Relaxed structures: Pb2ZrGeN4

Hydrostatic pressure was applied to Pb2ZrGeN4. The atoms and the lattice relaxed at each pressure.

Pb2ZrGeN4 (Cm), at 5 GPa, relaxed in PBEsol (VASP):
{"group": "Cm", "cell": {"a": 9.499, "b": 5.816, "c": 5.348, "beta": 123.58}, "sites": [["Ge", "2a", 0.3812, 0, 0.386], ["N", "2a", 0.1027, 0.5, 0.7239], ["N", "2a", 0.3807, 0, 0.0446], ["N", "4b", 0.2591, 0.2392, 0.4091], ["Pb", "2a", 0.1291, 0, 0.5895], ["Pb", "2a", 0.372, 0.5, 0.8204], ["Zr", "2a", 0.116, 0.5, 0.1174]]}

Pb2ZrGeN4 (Cm), at 10 GPa, relaxed in PBEsol (VASP):
{"group": "Cm", "cell": {"a": 9.378, "b": 5.719, "c": 5.309, "beta": 124.12}, "sites": [["Ge", "2a", 0.3814, 0, 0.385], ["N", "2a", 0.1067, 0.5, 0.7239], ["N", "2a", 0.3765, 0, 0.0391], ["N", "4b", 0.26, 0.2398, 0.4134], ["Pb", "2a", 0.1229, 0, 0.5824], ["Pb", "2a", 0.3775, 0.5, 0.8282], ["Zr", "2a", 0.115, 0.5, 0.1147]]}

Pb2ZrGeN4 (Cm), at 15 GPa, relaxed in PBEsol (VASP):
{"group": "Cm", "cell": {"a": 9.276, "b": 5.633, "c": 5.284, "beta": 124.67}, "sites": [["Ge", "2a", 0.3815, 0, 0.384], ["N", "2a", 0.1102, 0.5, 0.7244], ["N", "2a", 0.3731, 0, 0.0352], ["N", "4b", 0.2608, 0.2403, 0.4172], ["Pb", "2a", 0.1177, 0, 0.5762], ["Pb", "2a", 0.3822, 0.5, 0.8342], ["Zr", "2a", 0.1139, 0.5, 0.1117]]}

Pb2ZrGeN4 (Cm), at 20 GPa, relaxed in PBEsol (VASP):
{"group": "Cm", "cell": {"a": 9.155, "b": 5.558, "c": 5.268, "beta": 124.92}, "sites": [["Ge", "2a", 0.1185, 0.5, 0.6199], ["N", "2a", 0.1299, 0.5, 0.2919], ["N", "2a", 0.3868, 0, 0.4987], ["N", "4b", 0.2386, 0.2592, 0.8979], ["Pb", "2a", 0.1136, 0, 0.0664], ["Pb", "2a", 0.3869, 0.5, 0.3445], ["Zr", "2a", 0.387, 0, 0.8828]]}
